Relaxed structures: Sn2SSe3

In a sheet of Sn2SSe3, every Sn atom was replaced by Ti, Zr, Hf or Pt. Each began in the structure of Sn2SSe3, and the atoms and the in-plane lattice relaxed within its symmetry.

A sheet of Sn2SSe3, relaxed in r2SCAN (VASP):
12
Lattice="7.5885 0 0 0 6.5714 0 0 0 16.2237" pbc="T T F"
Se 6.618 2.19 6.519
Se 0.971 5.475 6.519
S 2.865 2.192 6.684
S 4.723 5.478 6.684
Sn 2.865 0.017 8.116
Sn 0.968 3.268 8.102
Sn 4.724 3.303 8.116
Sn 6.621 6.554 8.102
Se 0.94 1.09 9.685
Se 4.751 1.1 9.702
Se 2.837 4.386 9.702
Se 6.648 4.375 9.685

A sheet of Sn2SSe3, relaxed in PBEsol (GPAW):
12
Lattice="7.517 0 0 0 6.5085 0 0 0 16.2237" pbc="T T F"
Se 6.556 2.169 6.507
Se 0.961 5.423 6.507
S 2.838 2.171 6.671
S 4.679 5.425 6.671
Sn 2.837 0.017 8.116
Sn 0.958 3.237 8.102
Sn 4.68 3.271 8.116
Sn 6.559 6.491 8.102
Se 0.931 1.078 9.698
Se 4.707 1.091 9.714
Se 2.81 4.345 9.714
Se 6.586 4.333 9.698

A sheet of Ti2SSe3, relaxed in r2SCAN (VASP):
12
Lattice="7.0412 0 0 0 6.0977 0 0 0 16.1365" pbc="T T F"
Se 6.142 2.031 6.529
Se 0.9 5.08 6.529
S 2.639 2.029 6.712
S 4.403 5.078 6.712
Ti 2.622 0.017 8.043
Ti 4.42 3.066 8.043
Ti 0.943 3.034 8.053
Ti 6.098 6.083 8.053
Se 0.888 1.002 9.603
Se 4.427 1.033 9.617
Se 2.615 4.082 9.617
Se 6.153 4.051 9.603

A sheet of Ti2SSe3, relaxed in PBEsol (GPAW):
12
Lattice="6.8739 0 0 0 5.962 0 0 0 16.1365" pbc="T T F"
Se 6 1.984 6.504
Se 0.874 4.965 6.504
S 2.576 1.982 6.686
S 4.298 4.963 6.686
Ti 2.563 0.016 8.039
Ti 4.311 2.997 8.039
Ti 0.915 2.968 8.052
Ti 5.959 5.949 8.052
Se 0.868 0.982 9.632
Se 4.32 1.01 9.643
Se 2.554 3.991 9.643
Se 6.006 3.963 9.632

A sheet of Zr2SSe3, relaxed in r2SCAN (VASP):
12
Lattice="7.5617 0 0 0 6.5464 0 0 0 16.2744" pbc="T T F"
Se 6.606 2.183 6.557
Se 0.956 5.456 6.557
S 2.845 2.182 6.75
S 4.717 5.455 6.75
Zr 2.853 0.014 8.121
Zr 0.964 3.259 8.126
Zr 4.709 3.287 8.121
Zr 6.598 6.532 8.126
Se 0.935 1.076 9.704
Se 4.738 1.106 9.718
Se 6.627 4.349 9.704
Se 2.824 4.379 9.718

A sheet of Zr2SSe3, relaxed in PBEsol (GPAW):
12
Lattice="7.4172 0 0 0 6.4173 0 0 0 16.2744" pbc="T T F"
Se 6.483 2.139 6.541
Se 0.934 5.348 6.541
S 2.787 2.14 6.733
S 4.63 5.349 6.733
Zr 2.797 0.013 8.115
Zr 0.944 3.196 8.128
Zr 4.62 3.221 8.115
Zr 6.473 6.405 8.128
Se 0.919 1.054 9.725
Se 4.646 1.084 9.735
Se 2.771 4.293 9.735
Se 6.498 4.262 9.725

A sheet of Hf2SSe3, relaxed in r2SCAN (VASP):
12
Lattice="7.468 0 0 0 6.4655 0 0 0 16.2624" pbc="T T F"
Se 6.522 2.156 6.56
Se 0.946 5.388 6.56
S 2.811 2.155 6.754
S 4.657 5.388 6.754
Hf 2.818 0.015 8.12
Hf 0.952 3.218 8.119
Hf 4.65 3.247 8.12
Hf 6.516 6.451 8.119
Se 0.923 1.064 9.686
Se 4.679 1.091 9.702
Se 2.789 4.323 9.702
Se 6.545 4.297 9.686

A sheet of Hf2SSe3, relaxed in PBEsol (GPAW):
12
Lattice="7.3701 0 0 0 6.3774 0 0 0 16.2624" pbc="T T F"
Se 6.439 2.127 6.539
Se 0.931 5.315 6.539
S 2.772 2.126 6.73
S 4.598 5.314 6.73
Hf 2.78 0.013 8.117
Hf 0.938 3.176 8.12
Hf 4.591 3.202 8.117
Hf 6.432 6.365 8.12
Se 0.912 1.049 9.711
Se 4.617 1.075 9.724
Se 6.458 4.238 9.711
Se 2.753 4.264 9.724

A sheet of Pt2SSe3, relaxed in r2SCAN (VASP):
12
Lattice="7.3201 0 0 0 6.3389 0 0 0 16.1605" pbc="T T F"
Se 6.389 2.112 6.739
Se 0.931 5.281 6.739
S 2.76 2.115 6.891
S 4.56 5.284 6.891
Pt 2.766 0.017 8.092
Pt 0.937 3.152 8.075
Pt 4.554 3.186 8.092
Pt 6.383 6.322 8.075
Se 0.902 1.037 9.398
Se 4.588 1.076 9.434
Se 2.732 4.245 9.434
Se 6.418 4.207 9.398

A sheet of Pt2SSe3, relaxed in PBEsol (GPAW):
12
Lattice="7.3124 0 0 0 6.3323 0 0 0 16.1605" pbc="T T F"
Se 6.382 2.11 6.759
Se 0.93 5.276 6.759
S 2.758 2.113 6.912
S 4.555 5.279 6.912
Pt 2.764 0.018 8.091
Pt 0.937 3.148 8.074
Pt 4.549 3.184 8.091
Pt 6.375 6.314 8.074
Se 0.9 1.035 9.379
Se 4.584 1.076 9.415
Se 2.728 4.242 9.415
Se 6.412 4.201 9.379

A sheet of Ti2SSe3, held on the lattice of Sn2SSe3, relaxed in r2SCAN (VASP):
12
Lattice="7.593 0 0 0 6.5698 0 0 0 16.2237" pbc="T T F"
Se 6.631 2.093 6.649
Se 0.962 5.378 6.649
S 2.886 2.223 6.896
S 4.707 5.508 6.896
Ti 0.796 3.1 7.961
Ti 6.797 6.385 7.961
Ti 3.074 0.2 8.22
Ti 4.519 3.485 8.22
Se 0.912 1.037 9.495
Se 6.681 4.322 9.495
Se 4.78 1.201 9.588
Se 2.813 4.486 9.588

A sheet of Ti2SSe3, held on the lattice of Sn2SSe3, relaxed in PBEsol (GPAW):
12
Lattice="7.5232 0 0 0 6.5069 0 0 0 16.2237" pbc="T T F"
Se 6.544 2.081 6.672
Se 0.979 5.335 6.672
S 2.858 2.202 6.892
S 4.665 5.456 6.892
Ti 0.801 3.067 7.961
Ti 6.723 6.32 7.961
Ti 3.039 0.203 8.211
Ti 4.484 3.456 8.211
Se 0.904 1.025 9.501
Se 6.619 4.278 9.501
Se 4.761 1.183 9.572
Se 2.762 4.436 9.572
